Relaxed structures: TiSiC2

Biaxial strain was applied to TiSiC2 in the (0001) plane. Positive strain is tensile. Indices refer to the conventional cell of the ordered crystal (P3m1). The atoms and the rest of the lattice relaxed, so that the only stress is the imposed one.

TiSiC2 (P3m1), +1% biaxial strain in the (0001) plane, relaxed in PBEsol (ABINIT):
{"group": "P3m1", "cell": {"a": 3.214, "c": 15.752}, "sites": [["C", "1a", 0, 0, 0.1106], ["C", "1a", 0, 0, 0.6404], ["C", "1b", "1/3", "2/3", 0.4635], ["C", "1b", "1/3", "2/3", 0.7968], ["C", "1c", "2/3", "1/3", 0.2863], ["C", "1c", "2/3", "1/3", 0.9549], ["Si", "1a", 0, 0, 0.9927], ["Si", "1b", "1/3", "2/3", 0.6752], ["Si", "1c", "2/3", "1/3", 0.8338], ["Ti", "1a", 0, 0, 0.509], ["Ti", "1b", "1/3", "2/3", 0.3336], ["Ti", "1c", "2/3", "1/3", 0.1569]]}

TiSiC2 (P3m1), +2% biaxial strain in the (0001) plane, relaxed in PBEsol (ABINIT):
{"group": "P3m1", "cell": {"a": 3.245, "c": 15.652}, "sites": [["C", "1a", 0, 0, 0.1118], ["C", "1a", 0, 0, 0.64], ["C", "1b", "1/3", "2/3", 0.4637], ["C", "1b", "1/3", "2/3", 0.7968], ["C", "1c", "2/3", "1/3", 0.2868], ["C", "1c", "2/3", "1/3", 0.9556], ["Si", "1a", 0, 0, 0.9933], ["Si", "1b", "1/3", "2/3", 0.6745], ["Si", "1c", "2/3", "1/3", 0.8338], ["Ti", "1a", 0, 0, 0.5079], ["Ti", "1b", "1/3", "2/3", 0.3329], ["Ti", "1c", "2/3", "1/3", 0.1566]]}

TiSiC2 (P3m1), +3% biaxial strain in the (0001) plane, relaxed in PBEsol (ABINIT):
{"group": "P3m1", "cell": {"a": 3.277, "c": 15.548}, "sites": [["C", "1a", 0, 0, 0.1132], ["C", "1a", 0, 0, 0.6394], ["C", "1b", "1/3", "2/3", 0.4638], ["C", "1b", "1/3", "2/3", 0.7968], ["C", "1c", "2/3", "1/3", 0.2874], ["C", "1c", "2/3", "1/3", 0.9564], ["Si", "1a", 0, 0, 0.994], ["Si", "1b", "1/3", "2/3", 0.6737], ["Si", "1c", "2/3", "1/3", 0.8338], ["Ti", "1a", 0, 0, 0.5067], ["Ti", "1b", "1/3", "2/3", 0.3323], ["Ti", "1c", "2/3", "1/3", 0.1563]]}

TiSiC2 (P3m1), +3% biaxial strain in the (0001) plane, other dimensions held, relaxed in PBEsol (ABINIT):
{"group": "P3m1", "cell": {"a": 3.277, "c": 15.85}, "sites": [["C", "1a", 0, 0, 0.1117], ["C", "1a", 0, 0, 0.6397], ["C", "1b", "1/3", "2/3", 0.4635], ["C", "1b", "1/3", "2/3", 0.7968], ["C", "1c", "2/3", "1/3", 0.2868], ["C", "1c", "2/3", "1/3", 0.9555], ["Si", "1a", 0, 0, 0.9935], ["Si", "1b", "1/3", "2/3", 0.6749], ["Si", "1c", "2/3", "1/3", 0.8341], ["Ti", "1a", 0, 0, 0.5078], ["Ti", "1b", "1/3", "2/3", 0.3329], ["Ti", "1c", "2/3", "1/3", 0.1566]]}
